Relaxed structures: CaZnPI

One point defect at a time was put into CaZnPI: P vacancy; Zn vacancy; Ca-on-Zn antisite. The perfect cell has 28 atoms. Its lattice was held, and the atoms relaxed.

A neutral P vacancy in CaZnPI (R3m), 28-atom cell, spin-polarized, relaxed in PBE:
{"group": "R3", "cell": {"a": 10.841, "c": 24.03}, "sites": [["Ca", "3a", 0, 0, 0.8383], ["Ca", "9b", 0.0462, 0.8085, 0.5039], ["Ca", "9b", 0.1365, 0.4205, 0.8373], ["I", "3a", 0, 0, 0.5868], ["I", "9b", 0.0471, 0.8123, 0.2519], ["I", "9b", 0.1454, 0.4279, 0.5883], ["P", "9b", 0.0494, 0.8106, 0.7598], ["P", "9b", 0.1416, 0.4281, 0.0929], ["Zn", "3a", 0, 0, 0.4093], ["Zn", "9b", 0.0458, 0.8177, 0.0801], ["Zn", "9b", 0.1448, 0.4286, 0.4099]]}

A neutral Zn vacancy in CaZnPI (R3m), 28-atom cell, spin-polarized, relaxed in PBE:
{"group": "R3", "cell": {"a": 10.841, "c": 24.03}, "sites": [["Ca", "3a", 0, 0, 0.2665], ["Ca", "9b", 0.0461, 0.816, 0.9298], ["Ca", "9b", 0.1461, 0.4272, 0.27], ["I", "3a", 0, 0, 0.0156], ["I", "9b", 0.0511, 0.8076, 0.6833], ["I", "9b", 0.1468, 0.4275, 0.0155], ["P", "3a", 0, 0, 0.5227], ["P", "9b", 0.0446, 0.8075, 0.1869], ["P", "9b", 0.1333, 0.4159, 0.5244], ["Zn", "9b", 0.0484, 0.8109, 0.5046], ["Zn", "9b", 0.1382, 0.4284, 0.8377]]}

A neutral Ca-on-Zn antisite in CaZnPI (R3m), 28-atom cell, relaxed in PBE:
{"group": "R3", "cell": {"a": 10.841, "c": 24.03}, "sites": [["Ca", "3a", 0, 0, 0.2678], ["Ca", "3a", 0, 0, 0.789], ["Ca", "9b", 0.048, 0.8173, 0.9304], ["Ca", "9b", 0.143, 0.4269, 0.2677], ["I", "3a", 0, 0, 0.0169], ["I", "9b", 0.0487, 0.8095, 0.6876], ["I", "9b", 0.1442, 0.4258, 0.0164], ["P", "3a", 0, 0, 0.5263], ["P", "9b", 0.0437, 0.8065, 0.1908], ["P", "9b", 0.1396, 0.4235, 0.5244], ["Zn", "9b", 0.0478, 0.8115, 0.5081], ["Zn", "9b", 0.1392, 0.4305, 0.8412]]}
